Relaxed structures: Pt7Cu2

In Pt7Cu2, one Cu atom in 6 was replaced by Fe, Ni or Au. All runs used one cell of 27 atoms, in which the atoms and the lattice relaxed.

Fe substituting for Cu in Pt7Cu2 (P-31m), 1 in 6, spin-polarized, relaxed in r2SCAN:
{"group": "R32", "cell": {"a": 8.213, "c": 20.264}, "sites": [["Cu", "6c", 0, 0, 0.3333], ["Cu", "9d", 0, 0.3383, 0], ["Fe", "3a", 0, 0, 0], ["Pt", "9d", 0, 0.6711, 0], ["Pt", "18f", 0.1077, 0.2211, 0.8924], ["Pt", "18f", 0.1099, 0.221, 0.5587], ["Pt", "18f", 0.1107, 0.8892, 0.2255]]}

Fe substituting for Cu in Pt7Cu2 (P-31m), 1 in 6, spin-polarized, relaxed in PBEsol:
{"group": "R32", "cell": {"a": 8.17, "c": 20.115}, "sites": [["Cu", "6c", 0, 0, 0.1667], ["Cu", "9e", 0, 0.3374, 0.5], ["Fe", "3b", 0, 0, 0.5], ["Pt", "9e", 0, 0.6712, 0.5], ["Pt", "18f", 0.108, 0.2211, 0.3921], ["Pt", "18f", 0.1101, 0.2212, 0.0584], ["Pt", "18f", 0.1108, 0.8891, 0.7252]]}

Ni substituting for Cu in Pt7Cu2 (P-31m), 1 in 6, spin-polarized, relaxed in r2SCAN:
{"group": "R32", "cell": {"a": 8.211, "c": 20.22}, "sites": [["Cu", "6c", 0, 0, 0.1668], ["Cu", "9e", 0, 0.3348, 0.5], ["Ni", "3b", 0, 0, 0.5], ["Pt", "9e", 0, 0.6655, 0.5], ["Pt", "18f", 0.1091, 0.2207, 0.3927], ["Pt", "18f", 0.1098, 0.2216, 0.7252], ["Pt", "18f", 0.1103, 0.2215, 0.0588]]}

Ni substituting for Cu in Pt7Cu2 (P-31m), 1 in 6, spin-polarized, relaxed in PBEsol:
{"group": "R32", "cell": {"a": 8.168, "c": 20.055}, "sites": [["Cu", "6c", 0, 0, 0.3334], ["Cu", "9d", 0, 0.3342, 0], ["Ni", "3a", 0, 0, 0], ["Pt", "9d", 0, 0.6682, 0], ["Pt", "18f", 0.1092, 0.2211, 0.892], ["Pt", "18f", 0.1101, 0.2217, 0.2253], ["Pt", "18f", 0.1102, 0.2214, 0.5584]]}

Au substituting for Cu in Pt7Cu2 (P-31m), 1 in 6, relaxed in r2SCAN:
{"group": "R32", "cell": {"a": 8.235, "c": 20.373}, "sites": [["Au", "3b", 0, 0, 0.5], ["Cu", "6c", 0, 0, 0.1665], ["Cu", "9e", 0, 0.3341, 0.5], ["Pt", "9e", 0, 0.659, 0.5], ["Pt", "18f", 0.1083, 0.5546, 0.0565], ["Pt", "18f", 0.1092, 0.222, 0.7256], ["Pt", "18f", 0.1098, 0.2211, 0.0587]]}

Au substituting for Cu in Pt7Cu2 (P-31m), 1 in 6, relaxed in PBEsol:
{"group": "R32", "cell": {"a": 8.193, "c": 20.229}, "sites": [["Au", "3b", 0, 0, 0.5], ["Cu", "6c", 0, 0, 0.1665], ["Cu", "9e", 0, 0.3343, 0.5], ["Pt", "9e", 0, 0.6594, 0.5], ["Pt", "18f", 0.1085, 0.5547, 0.0564], ["Pt", "18f", 0.1093, 0.2219, 0.7253], ["Pt", "18f", 0.1099, 0.2212, 0.0584]]}
